Monoclinic TaVSe4 from first principles

TaVSe4 was derived from TaPtSe4 (P-3m1; itself made from PtSe2 by substitution) by rearranging the Ta and Pt atoms into a pattern of space group P2/m, then replacing Pt by V.

The geometry is from rev-vdW-DF2 (VASP, 500 eV cutoff) under symmetry constraints. Single-point runs followed with MS1 (VASP). Values from r2SCAN+D3(BJ) (VASP) follow a separate relaxation.

Computing times, on virtual CPUs of a shared Intel Xeon server
Method | k-points | One run
rev-vdW-DF2 (VASP) | 6×10×6 | not given
r2SCAN+D3(BJ) (VASP) | 6×10×6 | not given
MS1 (VASP) | 6×10×6 | not given
PBEsol+DMFT (w2dynamics) | 10×6×6 | 7.7 min on 8 CPUs
One run is the wall time to compute the 6-atom cell from scratch, at fixed geometry with those k-points, plus any analysis of its bands, orbitals and charges, which differs between methods. DMFT's k-points and times are for primitive cells, which can have fewer atoms, and one run covers its bands and all the iterations of its loop.

MS1 is a meta-GGA “made simple”, with one fitted parameter. The density of states is a broadened average over interpolated bands, and can be 20% or more from the value at the Fermi level itself. Bulk TaVSe4 was computed with parallel spins. At its relaxed geometry under rev-vdW-DF2, one antiparallel start ends about 75 meV per magnetic atom higher, and no other order was tried.

The crystal is monoclinic (P2/m). Its primitive cell in POSCAR format:
TaVSe4
1.0
-0.0006 -0.0004 -6.1766
-1.7175 2.9748 0
5.1602 2.9793 0.0028
Se Ta V
4 1 1
Direct
0.2831 0.5 0.1742
0.2735 0 0.6586
0.7632 0 0.3414
0.7536 0.5 0.8258
0.0184 0 0
0.0184 0.5 0.5

Method | Formation energy (eV/atom) | Spin moment per atom (μB) | Volume per atom (Å³) | Density of states at E_F (states/eV per atom)
rev-vdW-DF2 | −0.756 | 0.21 | 21.07 | 0.50
r2SCAN+D3(BJ) | −0.907 | 0.30 | 21.69 | 0.36
MS1 | n/a | 0.29 | n/a | 0.31

It has no band gap in rev-vdW-DF2. The hybrid HSE06+D3(BJ) in the program VASP has no result, as it failed a test of convergence. Dynamical mean-field theory (PBEsol+DMFT in w2dynamics; U = 4.9 eV and J = 0.64 eV on V d; a static U of 3 eV on Se p) describes the paramagnet at 600 K. Such results depend on U and J, and some true Mott insulators stay metals. The paramagnet is a metal whose quasiparticles are damped, so its mass enhancement is rough. It has a mass enhancement of 2.1 and unscreened d moments of up to 1.2 μB.